Computed properties of TiTaW2 (Cmm2)

The starting structure is that of W (Im-3m), with 1/4 of the W replaced by Ti and 1/4 of the W replaced by Ta in one ordered arrangement.

The geometry is from PBE (Quantum ESPRESSO, 50 Ry cutoff) under symmetry constraints. Values from the machine-learned potential PET-OMAD-S follow a separate relaxation.

Computing times, on virtual CPUs of a shared server
Method | k-points | One run
PBE (Quantum ESPRESSO) | 13×13×4 | 1.7 min on 8 CPUs
PET-OMAD-S | n/a | under 1 s on 1 CPU
One run is the wall time to compute the 4-atom cell from scratch, at fixed geometry with those k-points, plus any analysis of its bands, orbitals and charges, which differs between methods.

The density of states is a broadened average over interpolated bands, and can be 20% or more from the value at the Fermi level itself. The Fermi velocity is from interpolated bands, which at times puts it 10 to 20% too low.

Property | PBE | PET-OMAD-S
Formation energy (eV/atom) | 0.006 | 0.004
Volume per atom (Å³) | 16.72 | 16.25
Density of states at E_F (states/eV per atom) | 1.17 | n/a
Highest phonon at Γ (cm⁻¹) | n/a | 215
Mean Fermi velocity (10⁵ m/s) | 3.5 | n/a

It has no band gap in PBE, and the states at the Fermi level are mainly Ti d, W d and Ta d.

At 0 K, PBE in the program VASP finds no imaginary vibration at the zone centre, though PET-OMAD-S finds almost no stiffness against one strain.

The crystal is orthorhombic (Cmm2). Its primitive cell in POSCAR format:
TiTaW2
1.0
1.6034 -2.2906 0
1.6034 2.2906 0
0 0 9.1073
Ti Ta W
1 1 2
Direct
0 0 0.5078
0.5 0.5 0.2461
0 0 0.9933
0.5 0.5 0.7528